Relaxed structures: TlC4O2F2

In TlC4O2F2, every Tl atom was replaced by Al, Ga or In. Each began in the structure of TlC4O2F2, and the atoms and the lattice relaxed within its symmetry.

TlC4O2F2 (P-1), relaxed in PBEsol (VASP):
{"group": "P-1", "cell": {"a": 3.723, "b": 6.854, "c": 10.099, "alpha": 106.89, "beta": 93.51, "gamma": 90.46}, "sites": [["C", "2i", 0.3914, 0.8912, 0.5857], ["C", "2i", 0.3926, 0.7984, 0.4436], ["C", "2i", 0.4908, 0.1948, 0.8005], ["C", "2i", 0.4986, 0.0947, 0.6462], ["F", "2i", 0.2725, 0.7786, 0.6646], ["F", "2i", 0.2764, 0.603, 0.3943], ["O", "2i", 0.3476, 0.3673, 0.839], ["O", "2i", 0.3766, 0.9018, 0.1191], ["Tl", "2i", 0.1914, 0.2921, 0.0903]]}

AlC4O2F2 (P-1), held on the lattice of TlC4O2F2, relaxed in PBEsol (VASP):
{"group": "P-1", "cell": {"a": 3.723, "b": 6.852, "c": 10.098, "alpha": 106.87, "beta": 93.52, "gamma": 90.4}, "sites": [["Al", "2i", 0.4875, 0.6802, 0.9595], ["C", "2i", 0.3762, 0.8445, 0.3874], ["C", "2i", 0.3841, 0.8205, 0.5194], ["C", "2i", 0.4916, 0.0259, 0.3575], ["C", "2i", 0.4946, 0.0456, 0.2178], ["F", "2i", 0.225, 0.6873, 0.2844], ["F", "2i", 0.2417, 0.6467, 0.5309], ["O", "2i", 0.4642, 0.8801, 0.1138], ["O", "2i", 0.4774, 0.7783, 0.8085]]}
